Relaxed structures: InGaAlAs3

The outermost plane of As on both faces of a (010) film of InGaAlAs3 was replaced by P or Sb. The film has 30 atoms in its cell. They relaxed, at the in-plane lattice that an earlier step gave it.

A (010) film of InGaAlAs3, about 10 Å thick ({100} on the underlying tetragonal axes), relaxed in PBE (VASP):
30
Lattice="17.6774 0 0 0 4.1604 0 0 0 21.3323" pbc="T T F"
As 7.492 0 6.173
As 1.426 0 6.325
As 12.963 0 6.305
Al 2.568 2.08 7.017
Ga 8.617 2.08 6.965
In 14.385 2.08 6.956
Ga 0.223 0 8.53
In 6.062 0 8.453
Al 11.848 0 8.533
As 16.481 2.08 8.544
As 4.42 2.08 8.603
As 10.443 2.08 8.626
As 1.59 0 10.666
As 7.577 0 10.666
As 13.18 0 10.666
Al 3.021 2.08 10.666
Ga 8.993 2.08 10.666
In 14.847 2.08 10.666
As 4.42 2.08 12.729
As 10.443 2.08 12.706
Ga 0.223 0 12.802
Al 11.848 0 12.799
As 16.481 2.08 12.788
In 6.062 0 12.879
Al 2.568 2.08 14.315
Ga 8.617 2.08 14.367
In 14.385 2.08 14.377
As 1.426 0 15.007
As 12.963 0 15.028
As 7.492 0 15.159

A (010) film of InGaAlAs3, about 10 Å thick ({100} on the underlying tetragonal axes), with P for the outermost As, relaxed in PBE (VASP):
30
Lattice="17.6774 0 0 0 4.1604 0 0 0 21.9931" pbc="T T F"
P 7.526 0 6.65
P 1.476 0 6.818
P 13.012 0 6.785
Ga 8.572 2.08 7.333
In 14.327 2.08 7.334
Al 2.516 2.08 7.395
In 6.061 0 8.783
Ga 0.221 0 8.856
Al 11.855 0 8.86
As 4.42 2.08 8.922
As 10.45 2.08 8.943
As 16.479 2.08 8.855
As 1.581 0 10.997
As 7.58 0 10.997
As 13.184 0 10.997
Al 3.024 2.08 10.997
Ga 9.005 2.08 10.997
In 14.861 2.08 10.997
As 10.45 2.08 13.05
Ga 0.221 0 13.137
Al 11.855 0 13.134
As 4.42 2.08 13.071
As 16.479 2.08 13.138
In 6.061 0 13.21
Al 2.516 2.08 14.598
Ga 8.572 2.08 14.66
In 14.327 2.08 14.659
P 1.476 0 15.175
P 13.012 0 15.208
P 7.526 0 15.343

A (010) film of InGaAlAs3, about 10 Å thick ({100} on the underlying tetragonal axes), with Sb for the outermost As, relaxed in PBE (VASP):
30
Lattice="17.6774 0 0 0 4.1604 0 0 0 21.9931" pbc="T T F"
Sb 7.451 0 6.248
Sb 1.349 0 6.387
Sb 12.893 0 6.369
Ga 8.713 2.08 7.232
In 14.501 2.08 7.198
Al 2.674 2.08 7.271
In 6.059 0 8.768
Ga 0.215 0 8.864
Al 11.825 0 8.867
As 16.474 2.08 8.914
As 4.419 2.08 8.959
As 10.427 2.08 8.986
As 1.588 0 10.997
As 7.553 0 10.997
As 13.158 0 10.997
Al 3.002 2.08 10.997
Ga 8.953 2.08 10.997
In 14.808 2.08 10.997
As 4.419 2.08 13.034
As 10.427 2.08 13.007
Ga 0.215 0 13.13
Al 11.825 0 13.126
As 16.474 2.08 13.08
In 6.059 0 13.225
Al 2.674 2.08 14.722
Ga 8.713 2.08 14.762
In 14.501 2.08 14.795
Sb 1.349 0 15.606
Sb 12.893 0 15.624
Sb 7.451 0 15.745
